Computed properties of Zr3TiN2 (Pm)

The starting structure is that of Zr2N (P4_2/mnm), with 1/4 of the Zr replaced by Ti in one ordered arrangement.

How was it computed?
PBEsol: plane-wave DFT (VASP), gave the structure
PET-MAD-S 1.6: machine-learned potential, relaxed for itself
r2SCAN: meta-GGA DFT (VASP), at the PBEsol geometry

Computing times, on virtual CPUs of a shared server
Method | k-points | One run
PBEsol (VASP) | 6×9×3 | 4.1 min on 2 CPUs
r2SCAN (VASP) | 6×9×3 | 3.1 min on 6 CPUs
PET-MAD-S 1.6 | n/a | under 1 s on 1 CPU
One run is the wall time to compute the 12-atom cell from scratch, at fixed geometry with those k-points, plus any analysis of its bands, orbitals and charges, which differs between methods.

The density of states is a broadened average over interpolated bands, and can be 20% or more from the value at the Fermi level itself. The k-mesh alone can make changes of about 3% in the density of states, so its trend here is hardly resolved.

Where are the atoms?
The crystal is monoclinic, Pm (No. 6), with a = 5.278 Å, b = 3.212 Å, c = 10.483 Å, β = 90.1°. Its sites are N 1a (0.011, 0, 0.0019), 1b (0.514, 1/2, 0.2634), 1a (0.962, 0, 0.5005), 1b (0.513, 1/2, 0.7393); Ti 1a (0.676, 0, 0.3616), 1b (0.787, 1/2, 0.5952); Zr 1a (0.315, 0, 0.1493), 1b (0.811, 1/2, 0.1099), 1b (0.180, 1/2, 0.3946), 1a (0.287, 0, 0.6419), 1a (0.722, 0, 0.8453), 1b (0.222, 1/2, 0.8970).

What does the calculation predict?
Formation energy (eV/atom): PBEsol gives −1.390, PET-MAD-S 1.6 gives −1.409
Volume per atom (Å³): PBEsol gives 14.81, PET-MAD-S 1.6 gives 15.13
Bulk modulus (GPa): PET-MAD-S 1.6 gives 162
Density of states within 0.4 eV of E_F (states/eV per atom): PBEsol gives 0.54, r2SCAN gives 0.48

It has no band gap in PBEsol, and the states at the Fermi level are mainly Zr d and Ti d.

What is known of its stability?
At 0 K, PET-MAD-S 1.6 finds no imaginary vibration in a supercell of 48 atoms.